Relaxed structures: NbTa2Fe3

In NbTa2Fe3, every Nb atom was replaced by Zr or Hf. Each began in the structure of NbTa2Fe3, and the atoms and the lattice relaxed within its symmetry.

NbTa2Fe3 (P4/mmm), spin-polarized, relaxed in r2SCAN (our DFT code):
{"group": "P4/mmm", "cell": {"a": 3.068, "c": 9.199}, "sites": [["Fe", "1d", 0.5, 0.5, 0.5], ["Fe", "2h", 0.5, 0.5, 0.1695], ["Nb", "1a", 0, 0, 0], ["Ta", "2g", 0, 0, 0.3337]]}

NbTa2Fe3 (P4/mmm), spin-polarized, relaxed in OFR2 (VASP):
{"group": "P4/mmm", "cell": {"a": 3.038, "c": 9.121}, "sites": [["Fe", "1d", 0.5, 0.5, 0.5], ["Fe", "2h", 0.5, 0.5, 0.1703], ["Nb", "1a", 0, 0, 0], ["Ta", "2g", 0, 0, 0.3332]]}

NbTa2Fe3 (P4/mmm), spin-polarized, relaxed in HSE06 (our DFT code):
{"group": "P4/mmm", "cell": {"a": 3.123, "c": 9.375}, "sites": [["Fe", "1d", 0.5, 0.5, 0.5], ["Fe", "2h", 0.5, 0.5, 0.1673], ["Nb", "1a", 0, 0, 0], ["Ta", "2g", 0, 0, 0.3346]]}

ZrTa2Fe3 (P4/mmm), spin-polarized, relaxed in OFR2 (VASP):
{"group": "P4/mmm", "cell": {"a": 3.053, "c": 9.364}, "sites": [["Fe", "1d", 0.5, 0.5, 0.5], ["Fe", "2h", 0.5, 0.5, 0.1855], ["Ta", "2g", 0, 0, 0.3366], ["Zr", "1a", 0, 0, 0]]}

ZrTa2Fe3 (P4/mmm), spin-polarized, relaxed in HSE06 (our DFT code) (doubtful):
{"group": "P4/mmm", "cell": {"a": 3.167, "c": 9.608}, "sites": [["Fe", "1d", 0.5, 0.5, 0.5], ["Fe", "2h", 0.5, 0.5, 0.1862], ["Ta", "2g", 0, 0, 0.338], ["Zr", "1a", 0, 0, 0]]}

HfTa2Fe3 (P4/mmm), spin-polarized, relaxed in r2SCAN (our DFT code):
{"group": "P4/mmm", "cell": {"a": 3.081, "c": 9.316}, "sites": [["Fe", "1d", 0.5, 0.5, 0.5], ["Fe", "2h", 0.5, 0.5, 0.1791], ["Hf", "1a", 0, 0, 0], ["Ta", "2g", 0, 0, 0.3354]]}

HfTa2Fe3 (P4/mmm), spin-polarized, relaxed in OFR2 (VASP):
{"group": "P4/mmm", "cell": {"a": 3.054, "c": 9.221}, "sites": [["Fe", "1d", 0.5, 0.5, 0.5], ["Fe", "2h", 0.5, 0.5, 0.1777], ["Hf", "1a", 0, 0, 0], ["Ta", "2g", 0, 0, 0.3351]]}

HfTa2Fe3 (P4/mmm), spin-polarized, relaxed in HSE06 (our DFT code) (doubtful):
{"group": "P4/mmm", "cell": {"a": 3.159, "c": 9.525}, "sites": [["Fe", "1d", 0.5, 0.5, 0.5], ["Fe", "2h", 0.5, 0.5, 0.1821], ["Hf", "1a", 0, 0, 0], ["Ta", "2g", 0, 0, 0.3354]]}

HfTa2Fe3 (P4/mmm), held on the lattice of NbTa2Fe3, spin-polarized, relaxed in r2SCAN (our DFT code):
{"group": "P4/mmm", "cell": {"a": 3.068, "c": 9.2}, "sites": [["Fe", "1d", 0.5, 0.5, 0.5], ["Fe", "2h", 0.5, 0.5, 0.178], ["Hf", "1a", 0, 0, 0], ["Ta", "2g", 0, 0, 0.3352]]}

HfTa2Fe3 (P4/mmm), held on the lattice of NbTa2Fe3, spin-polarized, relaxed in PBEsol (our DFT code):
{"group": "P4/mmm", "cell": {"a": 3.026, "c": 9.104}, "sites": [["Fe", "1d", 0.5, 0.5, 0.5], ["Fe", "2h", 0.5, 0.5, 0.1769], ["Hf", "1a", 0, 0, 0], ["Ta", "2g", 0, 0, 0.3352]]}

HfTa2Fe3 (P4/mmm), held on the lattice of NbTa2Fe3, spin-polarized, relaxed in OFR2 (VASP):
{"group": "P4/mmm", "cell": {"a": 3.038, "c": 9.12}, "sites": [["Fe", "1d", 0.5, 0.5, 0.5], ["Fe", "2h", 0.5, 0.5, 0.1763], ["Hf", "1a", 0, 0, 0], ["Ta", "2g", 0, 0, 0.3349]]}

HfTa2Fe3 (P4/mmm), held on the lattice of NbTa2Fe3, spin-polarized, relaxed in HSE06 (our DFT code) (doubtful):
{"group": "P4/mmm", "cell": {"a": 3.122, "c": 9.376}, "sites": [["Fe", "1d", 0.5, 0.5, 0.5], ["Fe", "2h", 0.5, 0.5, 0.1798], ["Hf", "1a", 0, 0, 0], ["Ta", "2g", 0, 0, 0.3338]]}
